Trigonal Ru2VCr2N5 from first principles

This crystal was modelled from Ti2VCr2N5 (R3m; itself made from TiN by substitution) by replacing Ti by Hf, then replacing Hf by Ru.

We optimised the atoms and lattice with plane-wave PBEsol in VASP, keeping the symmetry. For comparison we relaxed it with the machine-learned potential MACE-MPA-0.

Computing times, on virtual CPUs of a shared Intel Xeon server
Method | k-points | One run
PBEsol (VASP) | 12×12×12 | 3.5 min on 16 CPUs
r2SCAN (VASP) | 12×12×12 | 36 min on 12 CPUs
mBEEF (VASP) | 12×12×12 | 41 min on 12 CPUs
MACE-MPA-0 | n/a | under 1 s on 1 CPU
One run is the wall time to compute the 10-atom cell from scratch, at fixed geometry with those k-points, plus any analysis of its bands, orbitals and charges, which differs between methods.

A machine-learned potential finds that this structure, once disturbed, distorts and gains at least 180 meV per atom. The spins were started parallel, and another order may lie lower.

The crystal is trigonal (R3m). Its primitive cell in extended XYZ format, in Å:
10
Lattice="1.4764 2.5572 0 -1.4764 2.5572 0 0 -1.7048 12.0912" pbc="T T T"
N 0 0 11.077
N 0 3.41 8.45
N 0 1.705 6.137
N 0 0 3.879
N 0 3.41 1.244
Ru 0 1.705 9.515
Ru 0 1.705 2.332
V 0 3.41 4.916
Cr 0 3.41 11.935
Cr 0 0 7.017

Property | Method and value
Formation energy (eV/atom) | MACE-MPA-0 gives −0.129
Volume per atom (Å³) | MACE-MPA-0 gives 9.29

PBEsol+DMFT in the program w2dynamics has no result, as it moved more charge than its fixed density allows.

At 0 K, MACE-MPA-0 finds it unstable, with imaginary vibration at the zone centre (down to 103i cm⁻¹).